Crystal record: CaScCu2Ge2 (P-3m1)

The starting structure is a calculated one from the Alexandria database (agm004742371).

Method
r2SCAN: meta-GGA DFT (our DFT code), gave the structure
PBEsol: plane-wave DFT (our DFT code), relaxed for itself
SevenNet-0: machine-learned potential, relaxed for itself
HSE06: hybrid DFT (our DFT code), relaxed for itself

Computing times, on virtual CPUs of a shared AMD EPYC server
Method | k-points | One run
r2SCAN (our DFT code) | 10×10×6 | 67 s on 1 CPU
r2SCAN (VASP) | 10×10×6 | not given
PBEsol (our DFT code) | 10×10×6 | 37 s on 1 CPU
MS2 (VASP) | 10×10×6 | not given
MS-PBEl (VASP) | 10×10×6 | not given
MS1 (VASP) | 10×10×6 | not given
HSE06 (our DFT code) | 10×10×6 | 1.9 min on 8 CPUs
SevenNet-0 | n/a | under 1 s on 1 CPU
One run is the wall time to compute the 6-atom cell from scratch, at fixed geometry with those k-points, plus any analysis of its bands, orbitals and charges, which differs between methods.

HSE06 tends to make a metal's bands too wide and its moments too large, so a GGA is often nearer to measurement. The density of states is a broadened average over interpolated bands, and can be 20% or more from the value at the Fermi level itself. The k-mesh alone can make changes of about 3% in the density of states, so its trend here is hardly resolved.

Properties
Property | Method and value
Formation energy (eV/atom) | r2SCAN gives −0.622, PBEsol gives −0.606, SevenNet-0 gives −0.611, HSE06 gives −0.609
Bulk modulus (GPa) | PBEsol gives 79, SevenNet-0 gives 75
Density of states within 0.4 eV of E_F (states/eV per atom) | r2SCAN gives 0.34, PBEsol gives 0.36, HSE06 gives 0.29
Shear modulus (GPa) | PBEsol gives 52, SevenNet-0 gives 29

Stability
At 0 K, PBEsol finds no imaginary vibration at the zone centre.

Structure
The crystal is trigonal (P-3m1). Its primitive cell in fractional coordinates:
a, b, c = 4.213, 4.213, 7.096 Å; α, β, γ = 90°, 90°, 120°
Ca 0 0 0
Sc 0 0 0.5
Cu 0.3333 0.6667 0.3081
Cu 0.6667 0.3333 0.6919
Ge 0.3333 0.6667 0.7144
Ge 0.6667 0.3333 0.2856